Relaxed structures: Pt3In2

In Pt3In2, one In atom in 16 (site 1 of 3) was replaced by Sr or Lu. All runs used one cell of 40 atoms, in which the atoms and the lattice relaxed.

Pt3In2 (P63/mmc), relaxed in r2SCAN+SOC:
{"group": "P6_3/mmc", "cell": {"a": 5.602, "c": 13.843}, "sites": [["In", "2b", 0, 0, 0.25], ["In", "2c", "1/3", "2/3", 0.25], ["In", "4f", "1/3", "2/3", 0.5823], ["Pt", "12k", 0.1658, 0.3315, 0.0905]]}

Sr substituting for In (site 1 of 3) in Pt3In2 (P63/mmc), 1 in 16, relaxed in r2SCAN:
{"group": "P-6m2", "cell": {"a": 5.615, "c": 27.95}, "sites": [["In", "1b", 0, 0, 0.5], ["In", "1c", "1/3", "2/3", 0], ["In", "1d", "1/3", "2/3", 0.5], ["In", "2g", 0, 0, 0.2524], ["In", "2h", "1/3", "2/3", 0.1725], ["In", "2h", "1/3", "2/3", 0.3357], ["In", "2i", "2/3", "1/3", 0.0873], ["In", "2i", "2/3", "1/3", 0.2525], ["In", "2i", "2/3", "1/3", 0.4167], ["Pt", "6n", 0.1656, 0.3312, 0.4211], ["Pt", "6n", 0.1687, 0.3375, 0.0857], ["Pt", "6n", 0.3312, 0.1656, 0.3314], ["Pt", "6n", 0.3314, 0.1657, 0.1735], ["Sr", "1a", 0, 0, 0]]}

Sr substituting for In (site 1 of 3) in Pt3In2 (P63/mmc), 1 in 16, relaxed in PBEsol:
{"group": "P-6m2", "cell": {"a": 5.585, "c": 27.719}, "sites": [["In", "1b", 0, 0, 0.5], ["In", "1c", "1/3", "2/3", 0], ["In", "1d", "1/3", "2/3", 0.5], ["In", "2g", 0, 0, 0.2523], ["In", "2h", "1/3", "2/3", 0.1735], ["In", "2h", "1/3", "2/3", 0.3342], ["In", "2i", "2/3", "1/3", 0.0856], ["In", "2i", "2/3", "1/3", 0.2524], ["In", "2i", "2/3", "1/3", 0.4182], ["Pt", "6n", 0.1658, 0.3317, 0.4203], ["Pt", "6n", 0.1686, 0.3372, 0.0861], ["Pt", "6n", 0.3316, 0.1658, 0.3321], ["Pt", "6n", 0.3319, 0.166, 0.1727], ["Sr", "1a", 0, 0, 0]]}

Sr substituting for In (site 1 of 3) in Pt3In2 (P63/mmc), 1 in 16, relaxed in r2SCAN+SOC:
{"group": "P-6m2", "cell": {"a": 5.606, "c": 27.96}, "sites": [["In", "1b", 0, 0, 0.5], ["In", "1c", "1/3", "2/3", 0], ["In", "1d", "1/3", "2/3", 0.5], ["In", "2g", 0, 0, 0.2525], ["In", "2h", "1/3", "2/3", 0.1729], ["In", "2h", "1/3", "2/3", 0.3356], ["In", "2i", "2/3", "1/3", 0.087], ["In", "2i", "2/3", "1/3", 0.2525], ["In", "2i", "2/3", "1/3", 0.4169], ["Pt", "6n", 0.1657, 0.3315, 0.421], ["Pt", "6n", 0.169, 0.338, 0.086], ["Pt", "6n", 0.3315, 0.1657, 0.3315], ["Pt", "6n", 0.3316, 0.1658, 0.1734], ["Sr", "1a", 0, 0, 0]]}

Sr substituting for In (site 1 of 3) in Pt3In2 (P63/mmc), 1 in 16, relaxed in HSE06:
{"group": "P-6m2", "cell": {"a": 5.611, "c": 27.871}, "sites": [["In", "1b", 0, 0, 0.5], ["In", "1c", "1/3", "2/3", 0], ["In", "1d", "1/3", "2/3", 0.5], ["In", "2g", 0, 0, 0.2523], ["In", "2h", "1/3", "2/3", 0.1727], ["In", "2h", "1/3", "2/3", 0.3354], ["In", "2i", "2/3", "1/3", 0.0871], ["In", "2i", "2/3", "1/3", 0.2523], ["In", "2i", "2/3", "1/3", 0.4169], ["Pt", "6n", 0.1657, 0.3313, 0.4208], ["Pt", "6n", 0.1687, 0.3374, 0.0856], ["Pt", "6n", 0.3312, 0.1656, 0.1732], ["Pt", "6n", 0.3313, 0.1656, 0.3316], ["Sr", "1a", 0, 0, 0]]}

Lu substituting for In (site 1 of 3) in Pt3In2 (P63/mmc), 1 in 16, relaxed in r2SCAN:
{"group": "P-6m2", "cell": {"a": 5.611, "c": 27.737}, "sites": [["In", "1b", 0, 0, 0.5], ["In", "1c", "1/3", "2/3", 0], ["In", "1d", "1/3", "2/3", 0.5], ["In", "2g", 0, 0, 0.2506], ["In", "2h", "1/3", "2/3", 0.1692], ["In", "2h", "1/3", "2/3", 0.3345], ["In", "2i", "2/3", "1/3", 0.0843], ["In", "2i", "2/3", "1/3", 0.2505], ["In", "2i", "2/3", "1/3", 0.4163], ["Lu", "1a", 0, 0, 0], ["Pt", "6n", 0.1657, 0.3313, 0.4205], ["Pt", "6n", 0.1663, 0.3326, 0.0809], ["Pt", "6n", 0.3312, 0.1656, 0.1709], ["Pt", "6n", 0.3313, 0.1656, 0.33]]}

Lu substituting for In (site 1 of 3) in Pt3In2 (P63/mmc), 1 in 16, relaxed in PBEsol:
{"group": "P-6m2", "cell": {"a": 5.581, "c": 27.508}, "sites": [["In", "1b", 0, 0, 0.5], ["In", "1c", "1/3", "2/3", 0], ["In", "1d", "1/3", "2/3", 0.5], ["In", "2g", 0, 0, 0.2506], ["In", "2h", "1/3", "2/3", 0.1703], ["In", "2h", "1/3", "2/3", 0.333], ["In", "2i", "2/3", "1/3", 0.0827], ["In", "2i", "2/3", "1/3", 0.2505], ["In", "2i", "2/3", "1/3", 0.4177], ["Lu", "1a", 0, 0, 0], ["Pt", "6n", 0.1659, 0.3318, 0.4197], ["Pt", "6n", 0.1664, 0.3327, 0.0817], ["Pt", "6n", 0.3317, 0.1659, 0.3308], ["Pt", "6n", 0.3317, 0.1659, 0.1701]]}

Lu substituting for In (site 1 of 3) in Pt3In2 (P63/mmc), 1 in 16, relaxed in r2SCAN+SOC:
{"group": "P-6m2", "cell": {"a": 5.602, "c": 27.741}, "sites": [["In", "1b", 0, 0, 0.5], ["In", "1c", "1/3", "2/3", 0], ["In", "1d", "1/3", "2/3", 0.5], ["In", "2g", 0, 0, 0.2505], ["In", "2h", "1/3", "2/3", 0.1693], ["In", "2h", "1/3", "2/3", 0.3343], ["In", "2i", "2/3", "1/3", 0.0841], ["In", "2i", "2/3", "1/3", 0.2505], ["In", "2i", "2/3", "1/3", 0.4164], ["Lu", "1a", 0, 0, 0], ["Pt", "6n", 0.1658, 0.3315, 0.4204], ["Pt", "6n", 0.1664, 0.3328, 0.0811], ["Pt", "6n", 0.3315, 0.1657, 0.1707], ["Pt", "6n", 0.3315, 0.1658, 0.3301]]}

Lu substituting for In (site 1 of 3) in Pt3In2 (P63/mmc), 1 in 16, relaxed in HSE06:
{"group": "P-6m2", "cell": {"a": 5.606, "c": 27.674}, "sites": [["In", "1b", 0, 0, 0.5], ["In", "1c", "1/3", "2/3", 0], ["In", "1d", "1/3", "2/3", 0.5], ["In", "2g", 0, 0, 0.2506], ["In", "2h", "1/3", "2/3", 0.1696], ["In", "2h", "1/3", "2/3", 0.3342], ["In", "2i", "2/3", "1/3", 0.0841], ["In", "2i", "2/3", "1/3", 0.2506], ["In", "2i", "2/3", "1/3", 0.4166], ["Lu", "1a", 0, 0, 0], ["Pt", "6n", 0.1657, 0.3315, 0.4203], ["Pt", "6n", 0.1664, 0.3328, 0.0813], ["Pt", "6n", 0.3312, 0.1656, 0.1707], ["Pt", "6n", 0.3314, 0.1657, 0.3304]]}

Lu substituting for In (site 1 of 3) in Pt3In2 (P63/mmc), 1 in 16, relaxed in HISS:
{"group": "P-6m2", "cell": {"a": 5.588, "c": 27.595}, "sites": [["In", "1b", 0, 0, 0.5], ["In", "1c", "1/3", "2/3", 0], ["In", "1d", "1/3", "2/3", 0.5], ["In", "2g", 0, 0, 0.2507], ["In", "2h", "1/3", "2/3", 0.1693], ["In", "2h", "1/3", "2/3", 0.3348], ["In", "2i", "2/3", "1/3", 0.0849], ["In", "2i", "2/3", "1/3", 0.2506], ["In", "2i", "2/3", "1/3", 0.4161], ["Lu", "1a", 0, 0, 0], ["Pt", "6n", 0.1657, 0.3314, 0.4205], ["Pt", "6n", 0.1665, 0.333, 0.0812], ["Pt", "6n", 0.3311, 0.1656, 0.171], ["Pt", "6n", 0.3313, 0.1657, 0.3302]]}
